Relaxed structures: MgSO

Biaxial strain was applied to MgSO in the (0001) plane. Positive strain is tensile. Indices refer to the conventional cell of the ordered crystal (R3m). The atoms and the rest of the lattice relaxed, so that the only stress is the imposed one.

MgSO (R3m), unstable to distortion according to a learned potential, relaxed in PBEsol (GPAW):
{"group": "R3m", "cell": {"a": 3.556, "c": 11.883}, "sites": [["Mg", "3a", 0, 0, 0.0168], ["O", "3a", 0, 0, 0.4193], ["S", "3a", 0, 0, 0.5639]]}

MgSO (R3m), -0.8% biaxial strain in the (0001) plane, relaxed in PBEsol (GPAW):
{"group": "R3m", "cell": {"a": 3.527, "c": 11.924}, "sites": [["Mg", "3a", 0, 0, 0.9829], ["O", "3a", 0, 0, 0.5806], ["S", "3a", 0, 0, 0.4365]]}

MgSO (R3m), +0.8% biaxial strain in the (0001) plane, relaxed in PBEsol (GPAW):
{"group": "R3m", "cell": {"a": 3.584, "c": 11.845}, "sites": [["Mg", "3a", 0, 0, 0.0165], ["O", "3a", 0, 0, 0.4192], ["S", "3a", 0, 0, 0.5643]]}

MgSO (R3m), +1.6% biaxial strain in the (0001) plane, relaxed in PBEsol (GPAW):
{"group": "R3m", "cell": {"a": 3.613, "c": 11.808}, "sites": [["Mg", "3a", 0, 0, 0.9839], ["O", "3a", 0, 0, 0.5808], ["S", "3a", 0, 0, 0.4353]]}

MgSO (R3m), +1.6% biaxial strain in the (0001) plane, other dimensions held, relaxed in PBEsol (GPAW):
{"group": "R3m", "cell": {"a": 3.613, "c": 11.883}, "sites": [["Mg", "3a", 0, 0, 0.9841], ["O", "3a", 0, 0, 0.5803], ["S", "3a", 0, 0, 0.4355]]}
